Relaxed structures: FePdAgIn

Hydrostatic pressure was applied to FePdAgIn. The atoms and the lattice relaxed at each pressure.

FePdAgIn (F-43m), at 2 GPa, spin-polarized, relaxed in PBEsol (Quantum ESPRESSO):
{"group": "F-43m", "cell": {"a": 6.305}, "sites": [["Ag", "4d", 0.25, 0.25, 0.75], ["Fe", "4b", 0, 0, 0.5], ["In", "4a", 0, 0, 0], ["Pd", "4c", 0.25, 0.25, 0.25]]}

FePdAgIn (F-43m), at 4 GPa, spin-polarized, relaxed in PBEsol (Quantum ESPRESSO):
{"group": "F-43m", "cell": {"a": 6.278}, "sites": [["Ag", "4d", 0.25, 0.25, 0.75], ["Fe", "4b", 0, 0, 0.5], ["In", "4a", 0, 0, 0], ["Pd", "4c", 0.25, 0.25, 0.25]]}

FePdAgIn (F-43m), at 8 GPa, spin-polarized, relaxed in PBEsol (Quantum ESPRESSO):
{"group": "F-43m", "cell": {"a": 6.228}, "sites": [["Ag", "4d", 0.25, 0.25, 0.75], ["Fe", "4b", 0, 0, 0.5], ["In", "4a", 0, 0, 0], ["Pd", "4c", 0.25, 0.25, 0.25]]}
